Relaxed structures: TeO3

In TeO3, one Te atom in 8 was replaced by Al, Zn or Pt. All runs used one cell of 32 atoms, in which the atoms and the lattice relaxed.

Al substituting for Te in TeO3 (R-3c), 1 in 8, spin-polarized, relaxed in r2SCAN:
{"group": "R-3", "cell": {"a": 9.851, "c": 13.166}, "sites": [["Al", "3b", 0, 0, 0.5], ["O", "18f", 0.0004, 0.6817, 0.2484], ["O", "18f", 0.0008, 0.1832, 0.2493], ["O", "18f", 0.0147, 0.1668, 0.9169], ["O", "18f", 0.021, 0.8584, 0.4153], ["Te", "3a", 0, 0, 0], ["Te", "9d", 0, 0.5, 0.5], ["Te", "9e", 0, 0.5, 0]]}

Al substituting for Te in TeO3 (R-3c), 1 in 8, spin-polarized, relaxed in PBEsol:
{"group": "R-3", "cell": {"a": 9.913, "c": 13.164}, "sites": [["Al", "3b", 0, 0, 0.5], ["O", "18f", 0.0002, 0.1801, 0.2494], ["O", "18f", 0.0015, 0.3213, 0.75], ["O", "18f", 0.012, 0.1665, 0.9168], ["O", "18f", 0.023, 0.8581, 0.4169], ["Te", "3a", 0, 0, 0], ["Te", "9d", 0, 0.5, 0.5], ["Te", "9e", 0, 0.5, 0]]}

Al substituting for Te in TeO3 (R-3c), 1 in 8, spin-polarized, relaxed in r2SCAN+D3(BJ):
{"group": "R-3", "cell": {"a": 9.783, "c": 13.154}, "sites": [["Al", "3b", 0, 0, 0.5], ["O", "18f", 0.0005, 0.1811, 0.2495], ["O", "18f", 0.0007, 0.68, 0.2481], ["O", "18f", 0.013, 0.1668, 0.917], ["O", "18f", 0.0188, 0.8563, 0.4153], ["Te", "3a", 0, 0, 0], ["Te", "9d", 0, 0.5, 0.5], ["Te", "9e", 0, 0.5, 0]]}

Al substituting for Te in TeO3 (R-3c), 1 in 8, spin-polarized, relaxed in HSE06:
{"group": "R-3", "cell": {"a": 9.896, "c": 13.109}, "sites": [["Al", "3b", 0, 0, 0.5], ["O", "18f", 0.0003, 0.6861, 0.2488], ["O", "18f", 0.0016, 0.1884, 0.2488], ["O", "18f", 0.0192, 0.1668, 0.9169], ["O", "18f", 0.024, 0.8623, 0.4144], ["Te", "3a", 0, 0, 0], ["Te", "9d", 0, 0.5, 0.5], ["Te", "9e", 0, 0.5, 0]]}

Zn substituting for Te in TeO3 (R-3c), 1 in 8, spin-polarized, relaxed in r2SCAN:
{"group": "R-3", "cell": {"a": 9.9, "c": 13.144}, "sites": [["O", "18f", 0.0057, 0.8239, 0.7464], ["O", "18f", 0.0063, 0.6828, 0.2436], ["O", "18f", 0.0084, 0.8375, 0.4113], ["O", "18f", 0.0177, 0.1676, 0.9178], ["Te", "3a", 0, 0, 0], ["Te", "9d", 0, 0.5, 0.5], ["Te", "9e", 0, 0.5, 0], ["Zn", "3b", 0, 0, 0.5]]}

Zn substituting for Te in TeO3 (R-3c), 1 in 8, spin-polarized, relaxed in PBEsol:
{"group": "R-3", "cell": {"a": 9.904, "c": 13.218}, "sites": [["O", "18f", 0.0043, 0.8253, 0.7476], ["O", "18f", 0.0044, 0.6785, 0.2447], ["O", "18f", 0.01, 0.8388, 0.4131], ["O", "18f", 0.0134, 0.1674, 0.9177], ["Te", "3a", 0, 0, 0], ["Te", "9d", 0, 0.5, 0.5], ["Te", "9e", 0, 0.5, 0], ["Zn", "3b", 0, 0, 0.5]]}

Zn substituting for Te in TeO3 (R-3c), 1 in 8, spin-polarized, relaxed in r2SCAN+D3(BJ):
{"group": "R-3", "cell": {"a": 9.837, "c": 13.122}, "sites": [["O", "18f", 0.0059, 0.8257, 0.7464], ["O", "18f", 0.0063, 0.6811, 0.2437], ["O", "18f", 0.0067, 0.8358, 0.4114], ["O", "18f", 0.0161, 0.1676, 0.9177], ["Te", "3a", 0, 0, 0], ["Te", "9d", 0, 0.5, 0.5], ["Te", "9e", 0, 0.5, 0], ["Zn", "3b", 0, 0, 0.5]]}

Pt substituting for Te in TeO3 (R-3c), 1 in 8, spin-polarized, relaxed in r2SCAN:
{"group": "R-3", "cell": {"a": 9.854, "c": 13.098}, "sites": [["O", "18f", 0.0013, 0.8204, 0.7493], ["O", "18f", 0.0021, 0.6811, 0.2477], ["O", "18f", 0.0091, 0.8428, 0.4149], ["O", "18f", 0.0152, 0.167, 0.9171], ["Pt", "3b", 0, 0, 0.5], ["Te", "3a", 0, 0, 0], ["Te", "9d", 0, 0.5, 0.5], ["Te", "9e", 0, 0.5, 0]]}

Pt substituting for Te in TeO3 (R-3c), 1 in 8, spin-polarized, relaxed in PBEsol:
{"group": "R-3", "cell": {"a": 9.888, "c": 13.134}, "sites": [["O", "18f", 0.0016, 0.8234, 0.7491], ["O", "18f", 0.0021, 0.6783, 0.2476], ["O", "18f", 0.0073, 0.8421, 0.4152], ["O", "18f", 0.0122, 0.167, 0.9171], ["Pt", "3b", 0, 0, 0.5], ["Te", "3a", 0, 0, 0], ["Te", "9d", 0, 0.5, 0.5], ["Te", "9e", 0, 0.5, 0]]}

Pt substituting for Te in TeO3 (R-3c), 1 in 8, spin-polarized, relaxed in r2SCAN+D3(BJ):
{"group": "R-3", "cell": {"a": 9.794, "c": 13.084}, "sites": [["O", "18f", 0.0013, 0.822, 0.7493], ["O", "18f", 0.0021, 0.6796, 0.2477], ["O", "18f", 0.0076, 0.8413, 0.4149], ["O", "18f", 0.0137, 0.1671, 0.9171], ["Pt", "3b", 0, 0, 0.5], ["Te", "3a", 0, 0, 0], ["Te", "9d", 0, 0.5, 0.5], ["Te", "9e", 0, 0.5, 0]]}

Pt substituting for Te in TeO3 (R-3c), 1 in 8, spin-polarized, relaxed in HSE06:
{"group": "R-3", "cell": {"a": 9.88, "c": 13.023}, "sites": [["O", "18f", 0.001, 0.8164, 0.7494], ["O", "18f", 0.0017, 0.6848, 0.2482], ["O", "18f", 0.0132, 0.8471, 0.4152], ["O", "18f", 0.0187, 0.1669, 0.917], ["Pt", "3b", 0, 0, 0.5], ["Te", "3a", 0, 0, 0], ["Te", "9d", 0, 0.5, 0.5], ["Te", "9e", 0, 0.5, 0]]}
